Computed properties of Pd5Ga (Pmmn)

Pd5Ga was modelled from Ni5Al (Pmmn) by replacing Ni by Pd, then replacing Al by Ga.

Method
r2SCAN: meta-GGA DFT (our DFT code), gave the structure
HSE06: hybrid DFT (our DFT code), relaxed for itself
PBEsol: plane-wave DFT (our DFT code), relaxed for itself
PET-OMAD-S: machine-learned potential, relaxed for itself

Computing times, on virtual CPUs of a shared AMD EPYC server
Method | k-points | One run
r2SCAN (our DFT code) | 9×4×6 | 2.2 min on 1 CPU
PBEsol (our DFT code) | 9×4×6 | 70 s on 1 CPU
revTPSS (VASP) | 9×4×6 | not given
HSE06 (our DFT code) | 9×4×6 | 91 s on 8 CPUs
PET-OMAD-S | n/a | under 1 s on 1 CPU
One run is the wall time to compute the 12-atom cell from scratch, at fixed geometry with those k-points, plus any analysis of its bands, orbitals and charges, which differs between methods.

HSE06 tends to make a metal's bands too wide and its moments too large, so a GGA is often nearer to measurement. The density of states is a broadened average over interpolated bands, and can be 20% or more from the value at the Fermi level itself.

Structure
Orthorhombic, Pmmn (No. 59, origin choice 1), with a = 3.882 Å, b = 8.251 Å, c = 5.511 Å
Ga 2a (0, 0, 0.371)
Pd 2a (0, 0, 0.871), 4e (0, 0.336, 0.871), 4e (0, 0.334, 0.378)

Properties
Property | r2SCAN | HSE06 | PBEsol | PET-OMAD-S
Formation energy (eV/atom) | −0.331 | −0.441 | −0.334 | −0.337
Volume per atom (Å³) | 14.71 | 14.74 | 14.40 | 14.37
Bulk modulus (GPa) | 181 | n/a | 196 | 178
Density of states within 0.4 eV of E_F (states/eV per atom) | 0.86 | 0.61 | 0.91 | n/a
Shear modulus (GPa) | 23 | n/a | 38 | 36
Debye temperature from elasticity (K) | 198 | n/a | 253 | 246
Highest phonon at Γ (cm⁻¹) | n/a | n/a | 226 | 222

It has no band gap in r2SCAN, and the states at the Fermi level are mainly Pd d. It has none in HSE06 either.

Stability
At 0 K, PBEsol finds no imaginary vibration at the zone centre.